Relaxed structures: W2MoCo

A uniaxial stress strained W2MoCo along [111]. Positive strain is tensile. The atoms and the rest of the lattice relaxed, so that the only stress is the imposed one.

W2MoCo (Fm-3m), spin-polarized, relaxed in PBEsol (VASP):
{"group": "Fm-3m", "cell": {"a": 6.123}, "sites": [["Co", "4a", 0, 0, 0], ["Mo", "4b", 0, 0, 0.5], ["W", "8c", 0.25, 0.25, 0.25]]}

W2MoCo (Fm-3m), -0.8% uniaxial strain along [111], spin-polarized, relaxed in PBEsol (VASP):
{"group": "R-3m", "cell": {"a": 4.34, "c": 10.52}, "sites": [["Co", "3a", 0, 0, 0], ["Mo", "3b", 0, 0, 0.5], ["W", "6c", 0, 0, 0.2497]]}

W2MoCo (Fm-3m), +0.8% uniaxial strain along [111], spin-polarized, relaxed in PBEsol (VASP):
{"group": "R-3m", "cell": {"a": 4.319, "c": 10.69}, "sites": [["Co", "3a", 0, 0, 0], ["Mo", "3b", 0, 0, 0.5], ["W", "6c", 0, 0, 0.2503]]}

W2MoCo (Fm-3m), +1.6% uniaxial strain along [111], spin-polarized, relaxed in PBEsol (VASP):
{"group": "R-3m", "cell": {"a": 4.309, "c": 10.775}, "sites": [["Co", "3a", 0, 0, 0], ["Mo", "3b", 0, 0, 0.5], ["W", "6c", 0, 0, 0.2505]]}

W2MoCo (Fm-3m), +1.6% uniaxial strain along [111], other dimensions held, spin-polarized, relaxed in PBEsol (VASP):
{"group": "R-3m", "cell": {"a": 4.33, "c": 10.775}, "sites": [["Co", "3a", 0, 0, 0], ["Mo", "3b", 0, 0, 0.5], ["W", "6c", 0, 0, 0.2504]]}
